Relaxed structures: Ta2O5

In Ta2O5, one Ta atom in 12 was replaced by Cu or Au. All runs used one cell of 42 atoms, in which the atoms and the lattice relaxed.

Cu substituting for Ta in Ta2O5 (C2/c), 1 in 12, relaxed in r2SCAN:
42
Lattice="1.3494 -4.8536 -5.3241 -5.0504 2.427 -5.3419 7.7182 2.4 -5.2898" pbc="T T T"
O 3.69 -0.504 -14.659
O 5.81 -0.366 -12.648
Ta 1.256 1.195 -12.076
O 2.995 0.431 -11.977
Ta 4.781 1.104 -11.878
O 0.188 -0.365 -11.343
O 4.109 2.64 -10.773
O 4.106 -2.199 -10.743
O 1.232 2.109 -10.477
O -1.276 -2.021 -10.027
O 5.117 0.281 -9.939
Ta 0.561 -1.151 -9.397
Ta 0.568 3.645 -9.409
O 2.332 -0.482 -9.318
Ta 4.105 3.634 -9.239
Ta 4.057 -1.313 -9.103
O -0.454 0.362 -8.666
O 5.963 -2.093 -8.639
O 3.415 -2.783 -8.072
O -2.957 -0.276 -8.134
O 3.438 2.152 -8.123
O 0.567 -2.143 -7.848
O 6.966 0.272 -7.782
O 0.576 2.714 -7.824
O 4.445 -0.368 -7.282
O -1.96 2.047 -7.328
Ta 0.07 -3.703 -6.763
O 1.648 0.499 -6.672
Ta -0.143 1.234 -6.73
Ta 3.409 1.195 -6.551
Cu 3.545 -3.587 -6.415
O -1.12 -0.361 -6.014
O 5.309 2.057 -6.007
O 2.774 -2.155 -5.489
O -0.073 -2.719 -5.197
O -0.12 2.163 -5.155
O 3.789 0.34 -4.635
Ta -0.793 -1.23 -4.122
O 0.979 -0.497 -4.055
Ta 2.735 -1.184 -3.881
O -1.752 0.356 -3.363
O 0.474 0.511 -1.32

Cu substituting for Ta in Ta2O5 (C2/c), 1 in 12, relaxed in PBEsol:
42
Lattice="1.346 -4.8586 -5.3294 -5.0559 2.4253 -5.3481 7.7138 2.3958 -5.285" pbc="T T T"
O 3.681 -0.509 -14.667
O 5.806 -0.37 -12.653
Ta 1.242 1.179 -12.089
O 2.985 0.418 -11.982
Ta 4.769 1.089 -11.864
O 0.179 -0.363 -11.347
O 4.1 2.617 -10.755
O 4.1 -2.222 -10.732
O 1.226 2.118 -10.499
O -1.276 -2.036 -10.035
O 5.11 0.267 -9.941
Ta 0.554 -1.15 -9.417
Ta 0.561 3.646 -9.426
O 2.326 -0.483 -9.322
Ta 4.1 3.633 -9.229
Ta 4.049 -1.321 -9.095
O -0.463 0.354 -8.674
O 5.955 -2.103 -8.643
O 3.41 -2.776 -8.062
O -2.963 -0.267 -8.117
O 3.431 2.162 -8.102
O 0.56 -2.162 -7.876
O 6.96 0.251 -7.798
O 0.571 2.698 -7.846
O 4.444 -0.37 -7.281
O -1.959 2.04 -7.339
Ta 0.061 -3.713 -6.782
O 1.64 0.492 -6.677
Ta -0.155 1.227 -6.747
Ta 3.401 1.181 -6.539
Cu 3.539 -3.599 -6.413
O -1.131 -0.362 -6.019
O 5.298 2.055 -6.007
O 2.77 -2.167 -5.459
O -0.081 -2.708 -5.221
O -0.125 2.177 -5.179
O 3.793 0.336 -4.634
Ta -0.791 -1.228 -4.135
O 0.972 -0.493 -4.05
Ta 2.733 -1.188 -3.878
O -1.762 0.351 -3.368
O 0.462 0.512 -1.318

Au substituting for Ta in Ta2O5 (C2/c), 1 in 12, relaxed in r2SCAN:
42
Lattice="1.3316 -4.8494 -5.3455 -5.0802 2.4306 -5.3928 7.7417 2.4289 -5.3078" pbc="T T T"
O 3.658 -0.495 -14.719
O 5.803 -0.336 -12.693
Ta 1.247 1.245 -12.173
O 2.994 0.493 -12.048
Ta 4.778 1.167 -11.943
O 0.214 -0.335 -11.393
O 4.112 -2.149 -10.826
O 4.12 2.695 -10.826
O 1.219 2.142 -10.566
O -1.314 -2.023 -10.013
O 5.115 0.329 -9.99
Ta 0.552 3.654 -9.469
Ta 0.57 -1.144 -9.411
O 2.326 -0.454 -9.362
Ta 4.088 3.631 -9.255
Ta 4.071 -1.263 -9.194
O 5.96 -2.08 -8.675
O -0.477 0.376 -8.708
O 3.386 -2.732 -8.195
O -2.978 -0.264 -8.188
O 3.439 2.149 -8.158
O 0.558 -2.139 -7.881
O 0.558 2.712 -7.891
O 6.972 0.297 -7.845
O -1.974 2.078 -7.394
O 4.451 -0.352 -7.317
Ta -0.025 -3.703 -6.806
Ta -0.12 1.227 -6.771
O 1.653 0.517 -6.682
Ta 3.432 1.205 -6.568
Au 3.536 -3.613 -6.456
O -1.129 -0.343 -6.055
O 5.306 2.069 -6.025
O 2.732 -2.112 -5.503
O -0.109 -2.715 -5.238
O -0.15 2.19 -5.213
O 3.79 0.351 -4.654
Ta -0.809 -1.226 -4.164
O 0.969 -0.497 -4.058
Ta 2.726 -1.166 -3.892
O -1.782 0.352 -3.385
O 0.391 0.473 -1.364

Au substituting for Ta in Ta2O5 (C2/c), 1 in 12, relaxed in PBEsol:
42
Lattice="1.3236 -4.8495 -5.34 -5.0838 2.4296 -5.3949 7.7319 2.4303 -5.2944" pbc="T T T"
O 3.64 -0.494 -14.704
O 5.793 -0.336 -12.674
Ta 1.23 1.237 -12.173
O 2.979 0.489 -12.036
Ta 4.763 1.164 -11.917
O 0.196 -0.335 -11.385
O 4.099 -2.156 -10.802
O 4.109 2.687 -10.801
O 1.205 2.148 -10.569
O -1.324 -2.021 -10.004
O 5.099 0.328 -9.973
Ta 0.541 3.657 -9.473
Ta 0.556 -1.137 -9.411
O 2.313 -0.449 -9.352
Ta 4.058 -1.259 -9.173
Ta 4.079 3.637 -9.232
O 5.946 -2.079 -8.666
O -0.493 0.38 -8.702
O 3.378 -2.726 -8.175
O -2.984 -0.257 -8.172
O 3.431 2.157 -8.135
O 0.545 -2.147 -7.887
O 0.547 2.704 -7.896
O 6.957 0.29 -7.842
O -1.983 2.078 -7.388
O 4.442 -0.353 -7.302
Ta -0.036 -3.71 -6.812
Ta -0.132 1.225 -6.774
O 1.642 0.517 -6.675
Ta 3.423 1.201 -6.549
Au 3.526 -3.615 -6.442
O -1.139 -0.344 -6.055
O 5.295 2.067 -6.018
O 2.726 -2.119 -5.483
O -0.12 -2.708 -5.247
O -0.16 2.201 -5.22
O 3.785 0.352 -4.642
Ta -0.814 -1.225 -4.171
O 0.962 -0.495 -4.053
Ta 2.722 -1.164 -3.879
O -1.786 0.352 -3.388
O 0.392 0.479 -1.362
